Computed properties of BaSrSnTe3 (C2)

This crystal was modelled from Ba2SnTe3 (C2/c) by replacing 50% of the Ba by Sr in an ordered pattern.

Structure relaxed by HSE06 in the program VASP. Relaxed separately: r2SCAN (VASP) and the machine-learned potential PET-MAD-S 1.6.

Computing times, on virtual CPUs of a shared Intel Xeon server
Method | k-points | One run
HSE06 (VASP) | 3×3×2 | not given
r2SCAN (VASP) | 4×4×3 | not given
GLLB-SC (GPAW) | 4×4×3 | 4.3 min on 4 CPUs
Hartree-Fock (VASP) | 2×2×2 | not given
PET-MAD-S 1.6 | n/a | under 1 s on 1 CPU
One run is the wall time to compute the 12-atom cell from scratch, at fixed geometry with those k-points, plus any analysis of its bands, orbitals and charges, which differs between methods. Semilocal runs correct the energies, forces and stresses of HSE06 (VASP) for a coarse k-mesh, and a single run's time leaves them out.

Spin-orbit coupling is left out of the properties listed below, though the crystal holds Te. The HSE06 k-mesh is coarse, which can put its gap about 0.05 eV off.

Property | HSE06 | r2SCAN | PET-MAD-S 1.6
Band gap (eV) | 2.07 | 1.86 | n/a
Formation energy (eV/atom) | −1.378 | −1.425 | −1.454
Volume per atom (Å³) | 38.56 | 38.97 | 38.31
Bulk modulus (GPa) | n/a | n/a | 31
Harmonic-mean electron mass (m_e) | n/a | 0.265 | n/a
Harmonic-mean hole mass (m_e) | n/a | 0.69 | n/a

In HSE06 the gap is direct. Hartree-Fock typically makes a semiconductor's gap 5.9 eV too wide. Hartree-Fock in the program VASP disagrees on the band gap, giving 6.88 eV. GLLB-SC in the program GPAW disagrees on the band gap, giving 2.60 eV.

At 0 K, PET-MAD-S 1.6 finds no imaginary vibration in a supercell of 48 atoms. Its HSE06 energy of mixing from Ba2SnTe3 and Sr2SnTe3 in the C2/c structure is +10 meV/atom.

The crystal is monoclinic, C2 (No. 5), with a = 15.061 Å, b = 6.805 Å, c = 9.516 Å, β = 108.4°. Its sites are Sn 2b (0, 0.474, 1/2), 2a (0, 0.524, 0); Te 2b (0, 0.039, 1/2), 2a (0, 0.964, 0), 4c (0.1572, 0.499, 0.835), 4c (0.1588, 0.501, 0.322); Ba 4c (0.1705, 0.001, 0.334); Sr 4c (1/3, 0.499, 0.165). Ba has 6 Te at 3.40 to 3.47 Å; Sr has 6 Te at 3.36 to 3.42 Å; Sn has 6 Te at 2.96 to 3.84 Å.